Relaxed structures: NaBr

Biaxial strain was applied to NaBr in the (001) plane. Positive strain is tensile. The atoms and the rest of the lattice relaxed, so that the only stress is the imposed one.

NaBr (Fm-3m), -1.2% biaxial strain in the (001) plane, relaxed in PBEsol (Quantum ESPRESSO):
{"group": "I4/mmm", "cell": {"a": 4.146, "c": 5.964}, "sites": [["Br", "2b", 0, 0, 0.5], ["Na", "2a", 0, 0, 0]]}

NaBr (Fm-3m), -2.4% biaxial strain in the (001) plane, relaxed in PBEsol (Quantum ESPRESSO):
{"group": "I4/mmm", "cell": {"a": 4.095, "c": 5.996}, "sites": [["Br", "2b", 0, 0, 0.5], ["Na", "2a", 0, 0, 0]]}

NaBr (Fm-3m), -3.6% biaxial strain in the (001) plane, relaxed in PBEsol (Quantum ESPRESSO):
{"group": "I4/mmm", "cell": {"a": 4.045, "c": 6.031}, "sites": [["Br", "2b", 0, 0, 0.5], ["Na", "2a", 0, 0, 0]]}

NaBr (Fm-3m), -3.6% biaxial strain in the (001) plane, other dimensions held, relaxed in PBEsol (Quantum ESPRESSO):
{"group": "I4/mmm", "cell": {"a": 4.045, "c": 5.934}, "sites": [["Br", "2b", 0, 0, 0.5], ["Na", "2a", 0, 0, 0]]}
